Crystal record: AgSeO3 (C2/m)

The starting structure is a calculated one, made by putting other elements into a structure from the Materials Project or the Crystallography Open Database and relaxing it with the learned potential PET-OMat.

VASP relaxed the cell in r2SCAN+D3(BJ), with PBE PAW potentials (O, Se, Ag), a 520 eV cutoff, Gaussian smearing of 0.02 eV. A copy was also relaxed with rev-vdW-DF2 (VASP) and SCAN+rVV10 (VASP).

Computing times, on virtual CPUs of a shared Intel Xeon server
Method | k-points | One run
r2SCAN+D3(BJ) (VASP) | 5×5×4 | not given
r2SCAN+D3(BJ) (GPAW) | 5×5×4 | 14 min on 8 CPUs
rev-vdW-DF2 (VASP) | 5×5×4 | not given
r2SCAN+rVV10 (VASP) | 5×5×4 | not given
SCAN+rVV10 (VASP) | 5×5×4 | not given
One run is the wall time to compute the 10-atom cell from scratch, at fixed geometry with those k-points, plus any analysis of its bands, orbitals and charges, which differs between methods.

A machine-learned potential finds that this structure, once disturbed, distorts and gains at least 8 meV per atom. SCAN+rVV10 is the meta-GGA SCAN with nonlocal correlation for dispersion forces.

data_AgSeO3
_symmetry_space_group_name_H-M 'C2/m'
_symmetry_Int_Tables_number 12
_cell_length_a 6.422
_cell_length_b 7.603
_cell_length_c 7.103
_cell_angle_alpha 90
_cell_angle_beta 115.48
_cell_angle_gamma 90
loop_
_atom_site_label
_atom_site_fract_x
_atom_site_fract_y
_atom_site_fract_z
O1 0.2782 0 0.1521
O2 0.0167 0.1785 0.2919
Se1 0.1898 0 0.3551
Ag1 0.25 0.25 0

Method | Formation energy (eV/atom) | Volume per atom (Å³)
r2SCAN+D3(BJ) | −0.565 | 15.65
rev-vdW-DF2 | −0.588 | 16.01
SCAN+rVV10 | −0.621 | 15.36

It has no band gap in r2SCAN+D3(BJ). Local-orbital LDA in the program SIESTA disagrees on the volume per atom, giving 14.08 Å³. The hybrid HSE06+D3(BJ) in the program VASP has no result, as it relaxes the parent to another structure.

At 0 K, local-orbital LDA in the program SIESTA finds it unstable, with imaginary vibration at the zone centre (down to 42i cm⁻¹).